Relaxed structures: InCr2FeO4Cl4

In a sheet of InCr2FeO4Cl4, every Cl atom was replaced by F, Br or I. Each began in the structure of InCr2FeO4Cl4, and the atoms and the in-plane lattice relaxed within its symmetry.

A sheet of InCr2FeO4F4, spin-polarized, not the ground state, relaxed in PBE:
12
Lattice="6.2065 0 0 0 3.9487 0 0 0 18.0437" pbc="T T F"
F 0 1.974 6.794
F 3.103 1.974 6.813
Cr 1.538 1.974 8.019
Cr 4.669 1.974 8.019
O 1.51 0 8.405
O 4.697 0 8.405
O 0 1.974 9.315
O 3.103 1.974 9.321
Fe 0 0 9.776
In 3.103 0 10.034
F 1.397 0 11.239
F 4.809 0 11.239

A sheet of InCr2FeO4Br4, spin-polarized, not the ground state, relaxed in PBE:
12
Lattice="6.8983 0 0 0 3.9027 0 0 0 18.4136" pbc="T T F"
Br 0 1.951 6.405
Br 3.449 1.951 6.415
Cr 1.708 1.951 8.22
Cr 5.191 1.951 8.22
O 1.663 0 8.689
O 5.235 0 8.689
O 0 1.951 9.423
O 3.449 1.951 9.363
Fe 0 0 9.91
In 3.449 0 10.188
Br 1.603 0 12.005
Br 5.295 0 12.005

A sheet of InCr2FeO4I4, spin-polarized, not the ground state, relaxed in PBE:
12
Lattice="7.2455 0 0 0 3.923 0 0 0 18.5545" pbc="T T F"
I 0 1.961 6.308
I 3.623 1.961 6.322
Cr 1.783 1.961 8.323
Cr 5.463 1.961 8.323
O 1.748 0 8.792
O 5.498 0 8.792
O 3.623 1.961 9.389
O 0 1.961 9.475
Fe 0 0 9.942
In 3.623 0 10.202
I 1.703 0 12.243
I 5.543 0 12.243

A sheet of InCr2FeO4Br4, held on the lattice of InCr2FeO4Cl4, spin-polarized, relaxed in PBE:
12
Lattice="6.6752 0 0 0 3.9051 0 0 0 18.311" pbc="T T F"
Br 0 1.953 6.332
Br 3.338 1.953 6.348
Cr 1.649 1.953 8.181
Cr 5.026 1.953 8.181
O 1.61 0 8.639
O 5.065 0 8.639
O 3.338 1.953 9.343
O 0 1.953 9.414
Fe 0 0 9.918
In 3.338 0 10.158
Br 1.564 0 12.026
Br 5.111 0 12.026
